Relaxed structures from a DFT study of Cu on C's site in C (Fd-3m)

They can include metastable forms and reference structures, such as a clean host or a free molecule. Learned potentials proposed many of the starting structures, and made any amorphous part.

A periodic cell (C127Cu, atomic moments summing to 2.4 μB), relaxed in r2SCAN:
128
Lattice="7.1195 -7.1195 0 7.1195 0 7.1195 0 -7.1195 7.1195" pbc="T T T"
C 4.873 -3.984 1.333
C 3.132 -2.241 1.333
C 6.534 -5.642 1.474
C 1.473 -0.58 1.47
C 7.575 -8.474 2.245
C 5.759 -6.662 2.246
C 3.995 -4.891 2.226
C 2.223 -3.117 2.224
C 6.676 -7.56 3.116
C 4.873 -5.783 3.132
C 8.452 -5.785 3.118
C 3.111 -4.003 3.113
C 6.672 -3.983 3.133
C 1.332 -2.242 3.132
C 4.895 -2.222 3.113
C 3.132 -0.443 3.131
C 7.565 -10.233 4.003
C 5.784 -8.451 4.003
C 9.343 -8.454 4.007
C 4.002 -6.673 4.003
C 7.562 -6.673 4.005
C 2.223 -4.892 3.999
C 5.779 -4.892 4.008
C 4.002 -3.113 4.003
C 6.674 -9.343 4.893
C 4.895 -7.562 4.894
C 8.453 -7.563 4.895
C 3.132 -5.783 4.876
C 6.674 -5.782 4.895
C 10.233 -5.783 4.894
C 1.332 -3.985 4.875
C 4.895 -4.003 4.894
C 8.455 -4.004 4.894
C 3.111 -2.223 4.893
C 6.672 -2.243 4.873
C 4.873 -0.443 4.874
C 7.575 -11.991 5.761
C 5.784 -10.232 5.784
C 9.343 -10.228 5.782
C 4.004 -8.452 5.784
C 7.561 -8.452 5.783
C 11.115 -8.455 5.781
C 2.245 -6.663 5.761
C 5.783 -6.673 5.784
C 9.341 -6.673 5.783
C 4.008 -4.891 5.781
C 7.563 -4.893 5.783
C 5.779 -3.118 5.782
C 1.473 -5.646 6.536
C 6.534 -0.584 6.532
C 6.676 -11.119 6.675
C 4.895 -9.342 6.673
C 8.453 -9.34 6.673
C 3.12 -7.561 6.674
C 6.674 -7.562 6.673
C 10.231 -7.562 6.673
C 4.896 -5.782 6.672
C 8.454 -5.783 6.673
C 12.008 -5.784 6.674
C 3.132 -3.986 6.673
C 6.674 -4.005 6.672
C 10.233 -4.004 6.673
C 4.873 -2.242 6.673
C 8.452 -2.228 6.675
Cu 7.555 -13.792 7.563
C 5.759 -11.99 7.573
C 9.365 -11.991 7.554
C 4.002 -10.232 7.563
C 7.562 -10.23 7.563
C 11.121 -10.233 7.563
C 2.245 -8.474 7.572
C 5.783 -8.452 7.563
C 9.341 -8.452 7.563
C 12.878 -8.475 7.553
C 4.006 -6.673 7.563
C 7.562 -6.673 7.563
C 11.12 -6.673 7.563
C 5.783 -4.894 7.563
C 9.341 -4.894 7.563
C 7.561 -3.115 7.563
C 8.452 -11.118 8.451
C 6.674 -9.34 8.453
C 10.233 -9.342 8.453
C 4.896 -7.563 8.453
C 8.454 -7.563 8.453
C 12.008 -7.561 8.451
C 3.12 -5.784 8.451
C 6.674 -5.783 8.453
C 10.231 -5.783 8.453
C 4.895 -4.004 8.453
C 8.453 -4.005 8.453
C 6.676 -2.226 8.451
C 11.124 -12.013 9.342
C 5.779 -10.227 9.344
C 9.342 -10.232 9.342
C 12.904 -10.233 9.341
C 4.008 -8.455 9.345
C 7.563 -8.452 9.342
C 11.121 -8.453 9.343
C 5.783 -6.673 9.342
C 9.341 -6.673 9.342
C 7.561 -4.893 9.342
C 9.364 -13.802 9.364
C 7.553 -11.989 9.367
C 10.234 -11.123 10.232
C 8.455 -9.342 10.232
C 12.016 -9.342 10.233
C 6.674 -7.563 10.23
C 10.233 -7.563 10.232
C 4.895 -5.783 10.232
C 8.453 -5.783 10.23
C 6.674 -4.003 10.233
C 11.121 -13.792 11.122
C 9.342 -12.014 11.123
C 12.904 -12.014 11.122
C 7.565 -10.232 11.123
C 11.122 -10.233 11.123
C 5.779 -8.454 11.117
C 9.342 -8.451 11.122
C 7.562 -6.673 11.12
C 12.016 -11.123 12.013
C 10.234 -9.342 12.013
C 8.452 -7.561 12.008
C 6.676 -5.785 12.01
C 12.878 -13.803 12.88
C 11.121 -12.012 12.902
C 9.342 -10.233 12.903
C 7.553 -8.476 12.878

A periodic cell (C127Cu, charge +2, atomic moments summing to 0.8 μB), relaxed in r2SCAN:
128
Lattice="7.1195 -7.1195 0 7.1195 0 7.1195 0 -7.1195 7.1195" pbc="T T T"
C 4.877 -3.986 1.346
C 3.133 -2.247 1.348
C 6.538 -5.646 1.476
C 1.464 -0.614 1.508
C 5.775 -6.676 2.241
C 4.001 -4.894 2.225
C 2.225 -3.123 2.228
C 7.569 -8.489 2.26
C 6.678 -7.566 3.13
C 4.876 -5.775 3.134
C 8.454 -5.789 3.129
C 3.115 -4.005 3.115
C 6.659 -3.985 3.135
C 1.338 -2.253 3.144
C 4.894 -2.224 3.115
C 3.134 -0.456 3.139
C 7.561 -10.234 4.005
C 5.781 -8.455 4.009
C 9.344 -8.457 4.013
C 4.005 -6.679 4.003
C 7.563 -6.676 4.013
C 2.225 -4.891 3.996
C 5.784 -4.895 4.011
C 4.006 -3.115 4.005
C 6.674 -9.342 4.897
C 4.894 -7.564 4.898
C 8.455 -7.565 4.901
C 3.134 -5.773 4.871
C 6.674 -5.785 4.901
C 10.234 -5.785 4.898
C 1.339 -3.976 4.866
C 4.894 -4.005 4.895
C 8.456 -4.007 4.898
C 3.115 -2.224 4.895
C 6.659 -2.244 4.875
C 4.876 -0.454 4.875
C 7.568 -11.979 5.749
C 5.781 -10.23 5.784
C 9.344 -10.226 5.781
C 4.001 -8.453 5.786
C 7.562 -8.453 5.787
C 11.12 -8.454 5.784
C 2.238 -6.669 5.761
C 5.783 -6.675 5.787
C 9.344 -6.674 5.787
C 4.009 -4.892 5.782
C 7.564 -4.896 5.787
C 5.784 -3.121 5.785
C 1.464 -5.615 6.501
C 6.538 -0.583 6.533
C 6.678 -11.11 6.672
C 4.894 -9.341 6.675
C 8.454 -9.338 6.674
C 3.116 -7.558 6.679
C 6.673 -7.563 6.676
C 10.232 -7.563 6.676
C 4.895 -5.784 6.675
C 8.454 -5.785 6.676
C 12.007 -5.787 6.677
C 3.133 -3.983 6.661
C 6.675 -4.01 6.676
C 10.234 -4.007 6.675
C 4.877 -2.243 6.663
C 8.453 -2.238 6.679
Cu 7.613 -13.794 7.565
C 5.778 -12.002 7.561
C 9.356 -11.993 7.561
C 4.005 -10.236 7.558
C 7.563 -10.227 7.563
C 11.125 -10.232 7.571
C 2.236 -8.475 7.568
C 5.783 -8.453 7.564
C 9.344 -8.453 7.564
C 12.897 -8.467 7.568
C 4.005 -6.674 7.565
C 7.563 -6.674 7.565
C 11.123 -6.674 7.565
C 5.783 -4.896 7.565
C 9.343 -4.896 7.565
C 7.563 -3.121 7.566
C 3.116 -5.79 8.45
C 8.453 -11.111 8.45
C 6.675 -9.339 8.453
C 10.234 -9.341 8.454
C 4.895 -7.564 8.454
C 8.454 -7.563 8.453
C 12.007 -7.561 8.452
C 6.673 -5.785 8.453
C 10.232 -5.785 8.454
C 4.894 -4.008 8.454
C 8.454 -4.01 8.455
C 6.678 -2.238 8.457
C 11.121 -12.015 9.343
C 5.784 -10.228 9.345
C 9.345 -10.231 9.345
C 12.9 -10.238 9.345
C 4.009 -8.457 9.347
C 7.564 -8.453 9.342
C 11.124 -8.455 9.345
C 5.783 -6.674 9.342
C 9.344 -6.674 9.342
C 7.562 -4.896 9.342
C 9.358 -13.799 9.368
C 7.574 -12.001 9.358
C 10.233 -11.125 10.233
C 8.456 -9.342 10.231
C 12.015 -9.345 10.235
C 6.674 -7.564 10.228
C 10.234 -7.564 10.231
C 4.894 -5.785 10.231
C 8.455 -5.784 10.228
C 6.674 -4.006 10.232
C 11.125 -13.788 11.126
C 9.345 -12.014 11.128
C 12.901 -12.013 11.12
C 7.577 -10.234 11.124
C 11.122 -10.234 11.124
C 5.784 -8.454 11.118
C 9.345 -8.454 11.121
C 7.563 -6.673 11.116
C 12.015 -11.123 12.013
C 10.233 -9.343 12.015
C 8.454 -7.559 12
C 6.678 -5.782 11.999
C 12.895 -13.792 12.888
C 11.124 -12.013 12.903
C 9.345 -10.237 12.904
C 7.574 -8.467 12.89

A periodic cell (C279Cu, charge -1, atomic moments summing to 1.6 μB), relaxed in r2SCAN:
280
Lattice="0 -7.1195 10.6792 -7.1195 -10.6792 0 10.6792 0 -7.1195" pbc="T T T"
C 9.328 -1.355 -6.686
C 4.891 -7.56 -5.792
C 6.674 -5.782 -5.786
C 8.453 -4.007 -5.783
C 8.455 -0.444 -5.786
C 2.99 -9.232 -5.664
C 2.205 -10.223 -4.87
C 3.99 -8.436 -4.876
C 5.78 -6.674 -4.899
C 7.563 -4.896 -4.895
C 5.783 -3.114 -4.894
C 9.345 -3.118 -4.893
C 7.566 -1.334 -4.896
C 3.117 -11.131 -3.994
C 1.312 -9.347 -3.98
C 4.892 -9.349 -4
C 6.669 -7.567 -4.008
C 3.115 -7.543 -3.983
C 4.893 -5.781 -4.004
C 6.674 -4.004 -4.005
C 4.894 -2.225 -4.003
C 8.455 -2.225 -4.004
C 6.674 -0.446 -4.003
C 2.224 -12.015 -3.111
C 0.432 -10.233 -3.101
C 4.003 -10.235 -3.112
C 2.22 -8.45 -3.106
C 5.78 -8.457 -3.115
C 0.446 -6.673 -3.114
C 4.001 -6.663 -3.105
C 7.56 -6.677 -3.118
C 2.225 -4.892 -3.112
C 5.783 -4.893 -3.116
C 4.003 -3.112 -3.112
C 7.564 -3.114 -3.116
C 5.784 -1.335 -3.114
C 3.113 -12.908 -2.221
C -2.225 -11.123 -2.225
C 1.331 -11.125 -2.22
C 4.895 -11.123 -2.224
C -0.452 -9.344 -2.217
C 3.112 -9.343 -2.222
C 1.333 -7.562 -2.219
C 4.891 -7.562 -2.225
C -0.442 -5.783 -2.224
C 3.115 -5.778 -2.217
C 6.672 -5.785 -2.228
C 1.337 -4.004 -2.223
C 4.894 -4.003 -2.223
C 8.453 -4.005 -2.227
C 3.112 -2.221 -2.221
C 6.674 -2.225 -2.224
C 2.223 -13.795 -1.335
C 0.443 -12.014 -1.332
C 4.004 -12.008 -1.34
C -1.34 -10.233 -1.33
C 2.222 -10.233 -1.333
C 5.784 -10.233 -1.335
C 0.442 -8.453 -1.331
C 4.002 -8.454 -1.334
C 7.562 -8.455 -1.338
C -3.106 -8.447 -1.341
C -1.331 -6.671 -1.335
C 2.224 -6.672 -1.331
C 5.78 -6.675 -1.339
C 0.447 -4.894 -1.333
C 4.004 -4.891 -1.33
C 7.563 -4.895 -1.338
C 2.224 -3.113 -1.329
C 5.785 -3.114 -1.334
C 3.999 -1.331 -1.329
C 3.114 -14.68 -0.45
C 4.894 -12.89 -0.459
C 6.667 -7.564 -0.453
C 8.451 -5.784 -0.451
C 1.333 -12.905 -0.444
C -4.013 -11.117 -0.438
C -0.447 -11.124 -0.443
C 3.112 -11.122 -0.446
C -2.228 -9.342 -0.444
C 1.332 -9.343 -0.443
C 4.893 -9.343 -0.446
C -0.446 -7.563 -0.443
C 3.114 -7.564 -0.443
C -3.981 -7.535 -0.448
C -2.216 -5.775 -0.445
C 1.335 -5.784 -0.442
C 4.895 -5.785 -0.444
C -0.442 -4.004 -0.443
C 3.117 -4.005 -0.44
C 6.675 -4.006 -0.446
C 1.334 -2.227 -0.436
C 4.895 -2.225 -0.442
C 0.445 -13.795 0.445
C 4.007 -13.769 0.419
C -1.335 -12.014 0.447
C 2.222 -12.011 0.444
C 5.786 -12.008 0.44
Cu -6.589 -10.235 0.445
C -3.12 -10.234 0.447
C 0.442 -10.233 0.446
C 4.003 -10.233 0.443
C -1.337 -8.453 0.446
C 2.224 -8.454 0.446
C 5.782 -8.455 0.442
C -4.879 -8.424 0.414
C -3.102 -6.659 0.44
C 0.445 -6.674 0.448
C 4.005 -6.675 0.446
C 7.554 -6.678 0.431
C -1.331 -4.891 0.446
C 2.226 -4.897 0.449
C 5.789 -4.9 0.446
C 9.345 -4.895 0.44
C 0.447 -3.117 0.45
C 4.02 -3.129 0.452
C 2.242 -1.364 0.478
C 1.336 -14.685 1.334
C -3.979 -12.933 1.339
C -0.445 -12.905 1.335
C 3.114 -12.897 1.328
C -2.226 -11.125 1.337
C 1.333 -11.122 1.334
C 4.893 -11.122 1.332
C -4.014 -9.35 1.329
C -0.447 -9.343 1.336
C 3.114 -9.344 1.334
C 6.671 -9.345 1.332
C -2.226 -7.563 1.334
C 1.335 -7.564 1.336
C 4.894 -7.565 1.334
C 8.433 -7.563 1.309
C -0.445 -5.785 1.337
C 3.117 -5.787 1.337
C 6.677 -5.788 1.332
C 10.237 -5.778 1.324
C 1.337 -4.01 1.341
C 4.904 -4.015 1.336
C -0.44 -2.233 1.343
C -5.672 -11.293 1.513
C 4.027 -15.522 2.17
C -1.331 -13.798 2.226
C 2.225 -13.791 2.223
C -3.105 -12.02 2.233
C 0.444 -12.012 2.224
C 4.003 -12.011 2.221
C -1.336 -10.234 2.225
C 2.224 -10.233 2.224
C 5.782 -10.236 2.223
C -3.122 -8.458 2.221
C 0.444 -8.454 2.226
C 4.005 -8.455 2.224
C 7.559 -8.459 2.22
C -1.336 -6.676 2.225
C 2.226 -6.676 2.226
C 5.787 -6.678 2.224
C 9.326 -6.687 2.199
C 0.446 -4.899 2.228
C 4.01 -4.901 2.228
C 7.568 -4.898 2.225
C 2.231 -3.131 2.238
C -6.653 -12.066 2.28
C -4.876 -10.264 2.26
C 1.337 -16.467 3.114
C -0.443 -14.684 3.114
C 3.119 -14.676 3.107
C -2.219 -12.907 3.117
C 1.333 -12.9 3.112
C 4.893 -12.9 3.11
C -3.978 -11.126 3.146
C -0.445 -11.123 3.115
C 3.114 -11.122 3.113
C 6.668 -11.129 3.114
C 8.434 -9.367 3.117
C -2.225 -9.345 3.115
C 1.335 -9.344 3.114
C 4.894 -9.345 3.114
C -0.446 -7.564 3.116
C 3.116 -7.566 3.115
C 6.675 -7.567 3.113
C -2.228 -5.787 3.115
C 1.336 -5.788 3.117
C 4.899 -5.788 3.115
C -0.445 -4.012 3.121
C 3.12 -4.014 3.12
C -5.788 -12.948 3.159
C -1.331 -15.575 4.003
C 2.209 -15.555 4.015
C -3.111 -13.797 4.007
C 0.436 -13.784 4.005
C 4.002 -13.791 4
C -4.889 -12.024 4.02
C -1.334 -12.012 4.007
C 2.224 -12.012 4.003
C 5.78 -12.015 4.003
C -3.101 -10.237 4.02
C 0.445 -10.234 4.004
C 4.004 -10.234 4.003
C 7.554 -10.246 4.003
C -1.336 -8.455 4.003
C 2.226 -8.455 4.004
C 5.785 -8.456 4.004
C 0.446 -6.677 4.005
C 4.008 -6.677 4.005
C 7.568 -6.676 4.003
C -1.337 -4.899 4.005
C 2.228 -4.902 4.01
C 0.448 -3.141 4.03
C -0.441 -16.465 4.892
C -2.221 -14.685 4.893
C 1.316 -14.662 4.892
C -4 -12.907 4.901
C -0.448 -12.9 4.893
C 3.113 -12.9 4.894
C -2.217 -11.122 4.903
C 1.335 -11.123 4.893
C 4.893 -11.123 4.895
C -4.004 -9.344 4.896
C -0.444 -9.344 4.894
C 3.116 -9.345 4.893
C 6.673 -9.347 4.895
C -2.227 -7.565 4.892
C 1.336 -7.566 4.894
C 4.897 -7.566 4.893
C -0.446 -5.788 4.894
C 3.118 -5.788 4.895
C 1.336 -4.019 4.908
C -3.109 -15.574 5.78
C 0.44 -15.571 5.787
C -4.891 -13.795 5.785
C -1.334 -13.793 5.785
C 2.222 -13.786 5.787
C -3.11 -12.015 5.788
C 0.445 -12.014 5.782
C 4.003 -12.012 5.785
C -1.33 -10.236 5.787
C 2.226 -10.233 5.784
C 0.446 -8.455 5.783
C 4.006 -8.455 5.783
C -1.337 -6.676 5.782
C 2.227 -6.677 5.784
C 5.791 -6.675 5.78
C 0.445 -4.902 5.789
C -2.214 -16.465 6.666
C -4 -14.683 6.668
C -0.445 -14.682 6.675
C -2.223 -12.904 6.676
C 1.335 -12.899 6.676
C -4.003 -11.121 6.673
C -0.441 -11.128 6.671
C 3.115 -11.122 6.676
C -2.225 -9.345 6.67
C 1.336 -9.345 6.672
C -0.446 -7.565 6.671
C 3.119 -7.565 6.672
C 1.337 -5.786 6.673
C -3.099 -17.35 7.548
C -4.888 -15.565 7.549
C -1.333 -15.572 7.564
C -3.112 -13.792 7.563
C -1.332 -12.016 7.564
C -3.114 -10.234 7.563
C 0.446 -10.244 7.556
C -1.338 -8.458 7.556
C 2.224 -8.452 7.564
C 0.445 -6.674 7.561
C -3.977 -16.462 8.424
C -5.789 -14.64 8.409
C -4.002 -12.896 8.45
C -0.443 -9.365 8.433
C 1.334 -7.559 8.449
C -2.22 -14.68 8.453
C -2.224 -11.125 8.452
C -4.875 -17.324 9.31
C -4.891 -13.779 9.332
C -3.113 -12.011 9.342
C -1.336 -10.241 9.342
C 0.432 -8.472 9.326
C -5.672 -16.295 10.057
C -0.569 -7.678 10.114

A periodic cell (C279Cu, charge +1, atomic moments summing to 1.6 μB), relaxed in r2SCAN:
280
Lattice="0 -7.1195 10.6792 -7.1195 -10.6792 0 10.6792 0 -7.1195" pbc="T T T"
Cu 4.028 -10.224 -6.656
C 9.325 -1.338 -6.678
C 4.888 -7.567 -5.791
C 6.673 -5.784 -5.786
C 8.453 -4.004 -5.785
C 8.437 -0.441 -5.782
C 2.945 -9.228 -5.64
C 2.184 -10.227 -4.858
C 3.995 -8.447 -4.876
C 5.781 -6.678 -4.897
C 7.562 -4.894 -4.895
C 5.781 -3.116 -4.895
C 9.344 -3.112 -4.895
C 7.558 -1.335 -4.894
C 3.113 -11.122 -3.991
C 4.894 -9.35 -3.993
C 1.298 -9.339 -3.969
C 6.672 -7.567 -4.007
C 3.103 -7.546 -3.981
C 4.892 -5.784 -4.005
C 6.673 -4.004 -4.006
C 4.892 -2.226 -4.005
C 8.454 -2.223 -4.005
C 6.669 -0.446 -4.002
C 2.222 -12.014 -3.11
C 0.427 -10.235 -3.098
C 4.002 -10.234 -3.107
C 2.215 -8.451 -3.102
C 5.782 -8.455 -3.113
C 0.443 -6.672 -3.112
C 4.002 -6.666 -3.106
C 7.561 -6.675 -3.117
C 2.224 -4.891 -3.111
C 5.783 -4.894 -3.116
C 4.003 -3.115 -3.114
C 7.564 -3.114 -3.116
C 5.783 -1.337 -3.115
C 3.114 -12.906 -2.222
C -2.222 -11.125 -2.227
C 1.331 -11.125 -2.219
C 4.895 -11.124 -2.219
C -0.454 -9.343 -2.215
C 3.11 -9.343 -2.218
C 1.329 -7.56 -2.215
C 4.89 -7.563 -2.224
C -0.445 -5.781 -2.223
C 3.111 -5.779 -2.218
C 6.671 -5.784 -2.228
C 1.334 -4.002 -2.222
C 4.893 -4.004 -2.225
C 8.453 -4.004 -2.228
C 3.114 -2.222 -2.224
C 6.675 -2.225 -2.226
C 2.223 -13.794 -1.336
C 0.444 -12.016 -1.332
C 4.003 -12.012 -1.335
C -1.337 -10.235 -1.331
C 2.221 -10.234 -1.331
C 5.784 -10.233 -1.332
C -3.104 -8.451 -1.342
C 0.441 -8.453 -1.329
C 4.001 -8.454 -1.333
C 7.56 -8.454 -1.338
C -1.332 -6.671 -1.334
C 2.222 -6.671 -1.33
C 5.779 -6.674 -1.34
C 0.445 -4.892 -1.333
C 4.003 -4.892 -1.332
C 7.563 -4.894 -1.34
C 2.223 -3.11 -1.332
C 5.786 -3.115 -1.336
C 4.008 -1.335 -1.335
C 3.114 -14.682 -0.45
C 4.895 -12.899 -0.45
C 6.664 -7.565 -0.454
C -3.982 -7.545 -0.454
C 8.45 -5.784 -0.453
C 1.334 -12.906 -0.444
C -3.993 -11.121 -0.445
C -0.445 -11.125 -0.443
C 3.113 -11.124 -0.443
C -2.222 -9.343 -0.444
C 1.333 -9.343 -0.442
C 4.89 -9.345 -0.445
C -0.445 -7.562 -0.442
C 3.112 -7.563 -0.443
C -2.221 -5.778 -0.445
C 1.333 -5.782 -0.442
C 4.892 -5.785 -0.446
C -0.445 -4.002 -0.444
C 3.115 -4.003 -0.442
C 6.675 -4.006 -0.447
C 1.332 -2.222 -0.437
C 4.899 -2.227 -0.445
C 0.445 -13.796 0.445
C 4.004 -13.784 0.433
C -1.332 -12.016 0.446
C 2.223 -12.015 0.446
C 5.783 -12.012 0.443
C -3.109 -10.235 0.447
C 0.445 -10.235 0.446
C 4.002 -10.235 0.446
C -1.334 -8.453 0.447
C 2.223 -8.454 0.447
C 5.778 -8.455 0.442
C -4.876 -8.445 0.434
C -3.107 -6.667 0.445
C 0.444 -6.673 0.447
C 4.002 -6.674 0.445
C 7.549 -6.674 0.428
C -1.334 -4.891 0.446
C 2.224 -4.894 0.447
C 5.785 -4.897 0.443
C 9.342 -4.895 0.438
C 0.445 -3.112 0.447
C 4.017 -3.124 0.447
C 2.253 -1.353 0.459
C 1.335 -14.686 1.334
C -3.975 -12.929 1.344
C -0.443 -12.906 1.335
C 3.114 -12.903 1.333
C -2.218 -11.126 1.338
C 1.334 -11.124 1.335
C 4.891 -11.124 1.334
C -3.994 -9.35 1.336
C -0.444 -9.344 1.336
C 3.113 -9.344 1.335
C 6.665 -9.347 1.331
C -2.223 -7.562 1.335
C 1.334 -7.564 1.336
C 4.89 -7.565 1.333
C 8.421 -7.568 1.302
C -0.445 -5.783 1.336
C 3.113 -5.785 1.336
C 6.669 -5.787 1.33
C 10.233 -5.785 1.317
C 1.336 -4.005 1.338
C 4.9 -4.011 1.335
C -0.44 -2.223 1.334
C -5.627 -11.263 1.499
C 4.014 -15.557 2.194
C -1.333 -13.797 2.224
C 2.225 -13.797 2.225
C -3.101 -12.019 2.233
C 0.446 -12.015 2.224
C 4.002 -12.015 2.224
C -1.332 -10.234 2.227
C 2.224 -10.235 2.225
C 5.779 -10.236 2.224
C -3.112 -8.455 2.225
C 0.445 -8.455 2.225
C 4.002 -8.455 2.224
C 7.551 -8.457 2.218
C -1.335 -6.674 2.225
C 2.224 -6.675 2.224
C 5.779 -6.676 2.222
C 9.31 -6.677 2.193
C 0.445 -4.895 2.226
C 4.005 -4.898 2.225
C 7.558 -4.895 2.222
C 2.23 -3.123 2.232
C -6.663 -12.033 2.256
C -4.858 -10.246 2.264
C 1.317 -16.465 3.112
C -0.448 -14.684 3.114
C 3.117 -14.685 3.116
C -5.778 -12.929 3.145
C -2.217 -12.908 3.119
C 1.334 -12.904 3.114
C 4.893 -12.904 3.113
C -0.443 -11.125 3.115
C 3.113 -11.125 3.114
C 6.668 -11.127 3.113
C 8.43 -9.36 3.106
C -2.221 -9.345 3.118
C 1.334 -9.345 3.114
C 4.891 -9.345 3.113
C -0.445 -7.564 3.114
C 3.113 -7.565 3.114
C 6.666 -7.566 3.112
C -2.227 -5.785 3.113
C 1.335 -5.786 3.114
C 4.892 -5.786 3.114
C -0.445 -4.006 3.116
C 3.118 -4.011 3.118
C -3.97 -11.13 3.15
C -1.338 -15.574 4.003
C 2.194 -15.559 4.012
C -3.113 -13.796 4.006
C 0.432 -13.784 4.004
C 4.002 -13.796 4.004
C -4.888 -12.019 4.019
C -1.334 -12.012 4.007
C 2.223 -12.015 4.004
C 5.781 -12.017 4.004
C -3.1 -10.235 4.02
C 0.446 -10.235 4.004
C 4.003 -10.236 4.004
C 7.554 -10.24 4.006
C -1.334 -8.454 4.003
C 2.224 -8.456 4.003
C 5.78 -8.456 4.003
C 0.444 -6.675 4.003
C 4.003 -6.677 4.003
C 7.554 -6.674 4.003
C -1.337 -4.895 4.002
C 2.225 -4.898 4.005
C 0.445 -3.126 4.017
C -0.451 -16.462 4.894
C -2.225 -14.684 4.894
C 1.306 -14.662 4.902
C -4 -12.907 4.901
C -0.45 -12.9 4.895
C 3.112 -12.903 4.896
C -2.218 -11.124 4.903
C 1.335 -11.124 4.894
C 4.892 -11.125 4.894
C -4.005 -9.345 4.897
C -0.444 -9.344 4.893
C 3.114 -9.346 4.892
C 6.668 -9.346 4.894
C -2.227 -7.565 4.891
C 1.335 -7.565 4.891
C 4.892 -7.566 4.893
C -0.446 -5.785 4.891
C 3.115 -5.786 4.892
C 1.335 -4.011 4.899
C -3.113 -15.574 5.78
C 0.431 -15.569 5.792
C -4.893 -13.794 5.784
C -1.338 -13.792 5.786
C 2.218 -13.787 5.789
C -3.113 -12.014 5.789
C 0.443 -12.013 5.784
C 4.003 -12.014 5.785
C -1.332 -10.235 5.786
C 2.225 -10.235 5.783
C 0.445 -8.455 5.781
C 4.003 -8.457 5.782
C -1.338 -6.675 5.779
C 2.226 -6.676 5.78
C 5.784 -6.675 5.781
C 0.444 -4.897 5.783
C -2.218 -16.463 6.666
C -4.001 -14.682 6.668
C -0.452 -14.679 6.679
C -2.225 -12.903 6.676
C 1.331 -12.898 6.679
C -4.006 -11.123 6.675
C -0.445 -11.127 6.672
C 3.113 -11.123 6.675
C -2.229 -9.346 6.668
C 1.335 -9.345 6.67
C -0.448 -7.565 6.666
C 3.118 -7.565 6.668
C 1.337 -5.785 6.667
C -3.1 -17.354 7.548
C -4.888 -15.57 7.55
C -1.336 -15.572 7.565
C -3.114 -13.793 7.564
C -1.335 -12.014 7.565
C -3.117 -10.233 7.563
C 0.446 -10.239 7.558
C -1.342 -8.456 7.553
C 2.226 -8.455 7.56
C 0.444 -6.675 7.555
C -3.971 -16.46 8.418
C -5.779 -14.66 8.424
C -0.455 -9.36 8.432
C 1.337 -7.559 8.439
C -2.22 -14.679 8.453
C -4.004 -12.899 8.451
C -2.228 -11.126 8.451
C -4.858 -17.345 9.304
C -4.892 -13.787 9.338
C -3.116 -12.013 9.343
C -1.339 -10.237 9.341
C 0.441 -8.457 9.329
C -5.637 -16.339 10.064
C -0.594 -7.665 10.092
